Computed properties of SrAl2B2Se7 (R32)

This crystal was built from BaAl2B2O7 (R32) by replacing Ba by Sr, then replacing O by Se.

We optimised the atoms and lattice with plane-wave r2SCAN in VASP, keeping the symmetry. We then ran the hybrid HSE06 (VASP) on the result. For comparison we relaxed it with PBEsol (Quantum ESPRESSO).

Computing times, on virtual CPUs of a shared server
Method | k-points | One run
r2SCAN (VASP) | 5×5×5 | not given
r2SCAN (GPAW) | 5×5×5 | 70 min on 8 CPUs
PBEsol (Quantum ESPRESSO) | 5×5×5 | not given
rSCAN (GPAW) | 5×5×5 | 66 min on 8 CPUs
HSE06 (VASP) | 3×3×3 | not given
One run is the wall time to compute the 12-atom cell from scratch, at fixed geometry with those k-points, plus any analysis of its bands, orbitals and charges, which differs between methods.

A machine-learned potential finds that this structure, once disturbed, distorts and gains at least 73 meV per atom.

The crystal is trigonal (R32). Its primitive cell in POSCAR format:
SrAl2B2Se7
1.0
3.169 -5.4888 0
6.3379 0 0
-3.169 1.8296 10.7942
B Se Al Sr
2 7 2 1
Direct
0.2625 0.2625 0.7876
0.7375 0.7375 0.2124
0.7499 0.4229 0.2094
0.0367 0.7499 0.2094
0.4229 0.0367 0.2094
0.5 0.5 0.5
0.2501 0.9633 0.7906
0.5771 0.2501 0.7906
0.9633 0.5771 0.7906
0.43 0.43 0.2901
0.57 0.57 0.7099
0 0 0

Sr has 6 Se at 3.11 Å; Al has 4 Se at 2.27 to 2.42 Å; B has 3 Se at 1.95 Å.

Property | r2SCAN | HSE06 | PBEsol
Band gap (eV) | 2.29 | 2.83 | 1.89
Formation energy (eV/atom) | −0.752 | n/a | −0.559
Volume per atom (Å³) | 31.29 | n/a | 30.63
Harmonic-mean electron mass (m_e) | 0.792 | n/a | 0.747

In r2SCAN the gap is nearly direct; the valence edge is mainly Se p.

At 0 K, the machine-learned potential MACE-MPA-0 finds it unstable, with imaginary vibration at the zone centre (down to 73i cm⁻¹).